WRhCo2 (P4/mmm)

WRhCo2 was built from TaRhCo2 (P4/mmm; itself made from TaCo3 by substitution) by replacing Ta by W.

How was it computed?
PBE: plane-wave DFT (VASP), gave the structure
PET-OMat-S: machine-learned potential, relaxed for itself

Computing times, on virtual CPUs of a shared server
Method | k-points | One run
PBE (VASP) | 10×10×10 | 2.2 min on 1 CPU
r2SCAN (VASP) | 10×10×10 | 2.8 min on 4 CPUs
PET-OMat-S | n/a | under 1 s on 1 CPU
One run is the wall time to compute the 4-atom cell from scratch, at fixed geometry with those k-points, plus any analysis of its bands, orbitals and charges, which differs between methods.

The plasma energy is the unscreened one, from the bands' slopes on the Fermi surface, which was sampled on a fine grid of its own, and not on the k-mesh. It is not the plasmon's energy, which is shifted by transitions between bands. Among metals that have been measured, Drude fits to optical data mostly come within 10% of such values for simple and noble metals. They are up to about 40% lower for transition metals and their compounds, and lower still for strongly correlated ones. The mean over directions is a root mean square. Spin-orbit coupling can matter with W: in tests on metals with 5d elements, it lowered the plasma energy by 5% typically and 17% at most. The product ρλ of resistivity and mean free path follows from the Fermi surface alone, which was sampled on a fine grid of its own, and not on the k-mesh. It assumes one mean free path λ for all electrons, and gives neither ρ nor λ by itself. The smaller it is, the less resistivity a thin film's or wire's surfaces add. As a guide to real films it is rough: among metals that have been measured, fits to resistivity against thickness match it for some, and are larger for most, at times tenfold. Both spins are given the same λ, though in a ferromagnet they differ. The mean over directions is a harmonic one. Spin-orbit coupling can matter with W: in tests on W and Pt, it raised ρλ by 10 to 25%. Bulk WRhCo2 was computed with parallel spins. At its relaxed geometry under PBE, the lower of two antiparallel starts ends within 15 meV per magnetic atom, so the true order is left open.

What does the calculation predict?
Spin moment per atom (μB): PBE gives 0.17
Volume per atom (Å³): PBE gives 12.60, PET-OMat-S gives 12.60
Drude plasma energy (mean over directions), in eV: PBE gives 3.98
Resistivity times mean free path, ρλ (mean over directions), in 10⁻¹⁶ Ω m²: PBE gives 13.9

It has no band gap in PBE, and the states at the Fermi level are mainly Co d.

What is known of its stability?
At 0 K, PBE finds no imaginary vibration at the zone centre.

Where are the atoms?
The crystal is tetragonal (P4/mmm). Its primitive cell in extended XYZ format, in Å:
4
Lattice="3.7256 0 0 0 3.7256 0 0 0 3.6318" pbc="T T T"
Co 1.863 0 1.816
Co 0 1.863 1.816
Rh 1.863 1.863 0
W 0 0 0